Relaxed structures: WGe2SiO8

The amount of N in WGe2SiO8 was varied, by putting it in place of one O atom (next to 2 Ge and 1 W) in cells of 24 and 12 atoms. In each cell the atoms and the lattice relaxed.

N substituting for O (next to 2 Ge and 1 W) in WGe2SiO8 (Immm), 6.25% N, relaxed in PBE (VASP):
24
Lattice="-5.9092 0 0 0 0 6.3177 0 6.3846 0" pbc="T T T"
O -4.568 3.18 0.398
O -1.342 3.18 0.398
Ge -4.443 0 1.579
Ge -1.466 0 1.579
O -2.955 1.254 1.579
O 0 1.255 1.579
W -2.955 3.187 1.579
Si 0 3.161 1.579
O -2.955 5.129 1.579
O 0 5.141 1.579
O -4.568 3.18 2.761
O -1.342 3.18 2.761
O -4.287 0.025 3.535
O -1.622 0.025 3.535
O 0 1.928 4.738
O -2.955 1.976 4.738
Ge -4.457 3.204 4.738
Ge -1.452 3.204 4.738
N 0 4.448 4.738
O -2.955 4.469 4.738
W 0 6.292 4.738
Si -2.955 6.374 4.738
O -4.287 0.025 5.942
O -1.622 0.025 5.942

N substituting for O (next to 2 Ge and 1 W) in WGe2SiO8 (Immm), 12.5% N, relaxed in PBE (VASP):
12
Lattice="-2.9219 3.2224 -3.195 2.9219 3.2224 3.195 2.9219 -3.2224 -3.195" pbc="T T T"
O 0 1.299 -4.792
O 1.598 0.02 -2.79
Si 2.922 -0.1 -1.597
O 0 1.954 -1.597
O 2.922 2.048 -1.597
Ge -1.437 3.227 -1.597
Ge 1.437 3.227 -1.597
N 0 4.487 -1.597
O 1.598 0.02 -0.405
O 4.245 0.02 -0.405
O 1.323 3.242 0.405
W 2.922 3.112 1.597
